TiMoIr4Ag2 (P-4m2)

This crystal was derived from TiNbCo4Ag2 (P-4m2; itself made from TiCo3 by substitution) by replacing Nb by Mo, then replacing Co by Ir.

We optimised the atoms and lattice with plane-wave r2SCAN, keeping the symmetry. For comparison we relaxed it with the hybrid HSE06, PBEsol and the machine-learned potential SevenNet-0.

Computing times, on virtual CPUs of a shared AMD EPYC server
Method | k-points | One run
r2SCAN | 10×10×5 | 1.8 min on 1 CPU
PBEsol | 10×10×5 | 68 s on 1 CPU
r2SCAN+rVV10 | 10×10×5 | 59 s on 1 CPU
HISS | 8×8×4 | 1.9 min on 6 CPUs
HSE06 | 8×8×4 | 81 s on 6 CPUs
SevenNet-0 | n/a | under 1 s on 1 CPU
PBEsol+DMFT (w2dynamics) | 10×10×4 | not given
One run is the wall time to compute the 8-atom cell from scratch, at fixed geometry with those k-points, plus any analysis of its bands, orbitals and charges, which differs between methods. DMFT's k-points and times are for primitive cells, which can have fewer atoms, and one run covers its bands and all the iterations of its loop.

HSE06 tends to make a metal's bands too wide and its moments too large, so a GGA is often nearer to measurement. The density of states is a broadened average over interpolated bands, and can be 20% or more from the value at the Fermi level itself.

The crystal is tetragonal (P-4m2). Its primitive cell in extended XYZ format, in Å:
8
Lattice="3.8464 0 0 0 3.8464 0 0 0 8.1028" pbc="T T T"
Ti 0 0 0
Ir 1.923 1.923 0
Ir 0 1.923 2.084
Ir 1.923 1.923 4.051
Ir 1.923 0 6.019
Mo 0 0 4.051
Ag 1.923 0 1.989
Ag 0 1.923 6.114

At 0 K, SevenNet-0 finds no imaginary vibration in a supercell of 32 atoms.

Method | Formation energy (eV/atom) | Volume per atom (Å³) | Bulk modulus (GPa) | Density of states at E_F (states/eV per atom)
r2SCAN | −0.032 | 14.98 | n/a | 0.61
HSE06 | −0.012 | 14.83 | n/a | 0.39
PBEsol | −0.039 | 14.74 | n/a | 0.68
SevenNet-0 | −0.089 | 15.37 | 239 | n/a

It has no band gap in r2SCAN, and the states at the Fermi level are mainly Ir d and Mo d. It has none in HISS or HSE06 either. Dynamical mean-field theory (PBEsol+DMFT in w2dynamics; U = 3.2 eV and J = 0.53 eV on Mo d; U = 3.7 eV and J = 0.57 eV on Ti d) describes the paramagnet at 600 K. Such results depend on U and J. The paramagnet is a Fermi liquid. It has a mass enhancement of 1.1 and no large unscreened d moment.